Relaxed structures: In2SiS

One point defect at a time was put into In2SiS: In-on-Si antisite; S vacancy. The perfect cell has 28 atoms. Its lattice was held, and the atoms relaxed.

A neutral In-on-Si antisite in In2SiS (R3m), 28-atom cell, relaxed in LDA:
{"group": "R3", "cell": {"a": 11.259, "c": 20.084}, "sites": [["In", "3a", 0, 0, 0.1966], ["In", "3a", 0, 0, 0.334], ["In", "3a", 0, 0, 0.8483], ["In", "9b", 0.0451, 0.8083, 0.0037], ["In", "9b", 0.0468, 0.8063, 0.5139], ["In", "9b", 0.1277, 0.4102, 0.8464], ["In", "9b", 0.1473, 0.4309, 0.3333], ["S", "3a", 0, 0, 0.718], ["S", "9b", 0.0505, 0.8008, 0.3852], ["S", "9b", 0.1368, 0.4228, 0.7167], ["Si", "9b", 0.0442, 0.8094, 0.8778], ["Si", "9b", 0.1472, 0.4349, 0.2074]]}

A neutral S vacancy in In2SiS (R3m), 28-atom cell, relaxed in LDA:
{"group": "R3", "cell": {"a": 11.259, "c": 20.084}, "sites": [["In", "3a", 0, 0, 0.0743], ["In", "3a", 0, 0, 0.6222], ["In", "9b", 0.0457, 0.8194, 0.282], ["In", "9b", 0.048, 0.8112, 0.8001], ["In", "9b", 0.1414, 0.4235, 0.1359], ["In", "9b", 0.162, 0.4484, 0.6357], ["S", "9b", 0.0336, 0.801, 0.6694], ["S", "9b", 0.1436, 0.4328, 0.0046], ["Si", "3a", 0, 0, 0.4961], ["Si", "9b", 0.04, 0.8223, 0.1519], ["Si", "9b", 0.1447, 0.4283, 0.5052]]}
